Magnetic moments of Li2V6O13 (C2/m)

The starting structure is Materials Project mp-555660.

VASP relaxed the atoms and the lattice in PBE+U, with PBE PAW potentials (Li_sv, O, V_pv), a 520 eV cutoff, Gaussian smearing of 0.05 eV, U = 3.25 eV on V d and 7×7×2 k-points along the computed cell's own vectors. r2SCAN was run once at that geometry, with no U, from the same starting spins. The spins are collinear and spin–orbit coupling is left out, so no moment has an orbital part. An atom's moment is the part within a sphere round it, so the atoms' moments needn't add up to the cell's. In a test, such moments on V to Ni lay typically 0.2 to 0.4 μB from measured ordered moments. In a test, a search of spin orders like the one below ended with antiparallel spins for three in four known antiferromagnets, and with parallel ones for seven in eight ferromagnets.

Computing times, on virtual CPUs of a shared server
Method | k-points | Work | Runs | Total CPU time
PBE+U (VASP) | 7×7×2 | 1 cell of 21 atoms, relaxed | 6 | 5.2 h
r2SCAN (VASP) | 7×7×2 | 1 cell of 21 atoms, fixed geometry | 1 | 84 min
A total includes any relaxation, mostly from another method's geometry, and further runs for band edges, spin states, other properties or references, whose cells and meshes can differ.

In a metal, r2SCAN tends to overstate moments. The PBE+U formation energy is against the pure elements, each relaxed by the same method but with no U on V. It includes the fitted corrections of Wang et al. (2021) that the Materials Project uses: −0.687 eV for each O and −1.700 eV for each V. In a test on known compounds, such values lay typically 0.05 eV per atom from measured enthalpies, and over 0.18 in one case of ten. It doesn't show whether the crystal is stable against other compounds.

The crystal is monoclinic (C2/m). Its 21-atom cell in extended XYZ format, in Å:
21
Lattice="6.0611 -1.8529 -0.0002 6.0611 1.8529 -0.0002 -2.1535 0 10.9389" pbc="T T T"
Li 0.811 0 1.471
Li 9.158 0 9.467
O 4.023 0 6.253
O 7.782 0 10.854
O 7.91 0 6.495
O 0.16 0 6.796
O 4.288 0 2.252
O 7.45 0 2.33
O 5.681 0 8.686
O 2.186 0 0.084
O 6.061 0 0
O 2.059 0 4.443
O 5.946 0 4.685
O 2.519 0 8.608
O 9.809 0 4.143
V 5.784 0 10.386
V 4.185 0 0.553
V 4.1 0 4.284
V 2.206 0 6.959
V 5.869 0 6.654
V 7.763 0 3.979

Spin moments in μB, in the same order of atoms:
PBE+U: 0.00 0.00 −0.06 −0.02 0.00 −0.07 −0.09 −0.09 −0.09 −0.02 0.02 0.00 −0.06 −0.09 −0.07 1.07 1.07 1.11 1.03 1.11 1.03
r2SCAN: 0.00 0.00 −0.08 −0.02 0.01 −0.08 −0.12 −0.09 −0.12 −0.02 0.00 0.01 −0.08 −0.09 −0.08 1.02 1.02 1.30 0.90 1.30 0.90

Net spin moment of the 21-atom cell: PBE+U gives 6.00 μB, r2SCAN gives 6.00 μB
Formation energy: PBE+U gives −2.431 eV/atom
Volume: PBE+U gives 11.70 Å³ per atom

In PBE+U the state given has parallel spins, and no gap or one of under 0.1 eV. Its spins started with sizes of 3 μB on V. The crystal was first relaxed from a start with parallel spins, and two other patterns of signs were then tried at that geometry. The first state is the one given. The nearest other had antiparallel spins that don't cancel, with a net moment of 2.02 μB for this cell, and lay 7 meV per atom of V above it. So small a difference leaves the true order open. The relaxation kept the symmetry of the atoms and their starting spins. Any distortions of under 0.02 Å were then averaged out.